Ta2CSi (Pmc21)

Ta2CSi was modelled from Ti2CSi (Pmc21; itself made from TiSi by substitution) by replacing Ti by Ta.

How was it computed?
Structure relaxed by r2SCAN in our DFT code. Relaxed separately: PBEsol (our DFT code) and the machine-learned potential PET-OMAD-S.

Computing times, on virtual CPUs of a shared Intel Xeon (Granite Rapids) server
Method | k-points | One run
r2SCAN (our DFT code) | 13×9×7 | 4.3 min on 2 CPUs
r2SCAN (VASP) | 13×9×7 | not given
PBEsol (our DFT code) | 13×9×7 | 3.6 min on 1 CPU
r2SCAN+SOC (our DFT code) | 13×9×7 | 9.5 min on 2 CPUs
PET-OMAD-S | n/a | under 1 s on 1 CPU
One run is the wall time to compute the 8-atom cell from scratch, at fixed geometry with those k-points, plus any analysis of its bands, orbitals and charges, which differs between methods.

The density of states is a broadened average over interpolated bands, and can be 20% or more from the value at the Fermi level itself. The formation energy's elemental references include diamond-cubic C.

Where are the atoms?
Orthorhombic, Pmc21 (No. 26), with a = 3.154 Å, b = 5.661 Å, c = 6.284 Å
C 2a (0, 0.534, 0.071)
Si 2b (1/2, 0.152, 0.962)
Ta 2a (0, 0.115, 0.655), 2b (1/2, 0.417, 0.311)

What is known of its stability?
At 0 K, PET-OMAD-S finds no imaginary vibration in a supercell of 16 atoms.

What does the calculation predict?
Property | Method and value
Formation energy (eV/atom) | r2SCAN gives −0.193, PBEsol gives −0.207, PET-OMAD-S gives −0.217
Volume per atom (Å³) | r2SCAN gives 14.02, PBEsol gives 13.66, PET-OMAD-S gives 14.40
Bulk modulus (GPa) | PET-OMAD-S gives 169
Density of states at E_F (states/eV per atom) | r2SCAN gives 0.29, PBEsol gives 0.31

It has no band gap in r2SCAN, and the states at the Fermi level are mainly Ta d.